Computed properties of Ag2KInF6 (Fm-3m)

Ag2KInF6 was derived from Rb2KInF6 (Fm-3m) by replacing Rb by Ag.

We optimised the atoms and lattice with plane-wave r2SCAN in VASP, keeping the symmetry. We then ran the hybrid PBE0@PBE (GPAW) on the result. For comparison we relaxed it with PBEsol (VASP) and the machine-learned potential PET-MAD-S 1.6.

Computing times, on virtual CPUs of a shared server
Method | k-points | One run
r2SCAN (VASP) | 5×5×5 | not given
r2SCAN (GPAW) | 5×5×5 | 4.8 min on 4 CPUs
PBEsol (VASP) | 5×5×5 | not given
PBE0@PBE (GPAW) | 3×3×3 | 68 s on 4 CPUs
PET-MAD-S 1.6 | n/a | under 1 s on 1 CPU
One run is the wall time to compute the 10-atom cell from scratch, at fixed geometry with those k-points, plus any analysis of its bands, orbitals and charges, which differs between methods.

A machine-learned potential finds that this structure, once disturbed, distorts and gains at least 188 meV per atom.

Cubic, Fm-3m (No. 225), with a = 8.893 Å
F 24e (0, 0, 0.231)
K 4b (0, 0, 1/2)
Ag 8c (1/4, 1/4, 1/4)
In 4a (0, 0, 0)

K has 6 F at 2.39 Å; In has 6 F at 2.05 Å.

Property | Method and value
Band gap (eV) | r2SCAN gives 2.85, PBE0@PBE gives 5.27, PBEsol gives 2.23
Formation energy (eV/atom) | r2SCAN gives −1.997, PBEsol gives −1.705, PET-MAD-S 1.6 gives −2.009
Volume per atom (Å³) | r2SCAN gives 17.58, PBEsol gives 17.57, PET-MAD-S 1.6 gives 17.55
Harmonic-mean electron mass (m_e) | r2SCAN gives 0.552, PBEsol gives 0.512

In r2SCAN the gap is indirect; the valence edge is mainly Ag d and F p; the conduction edge is mainly Ag s.

At 0 K, PET-MAD-S 1.6 finds it unstable, with imaginary vibration at the zone centre (down to 159i cm⁻¹).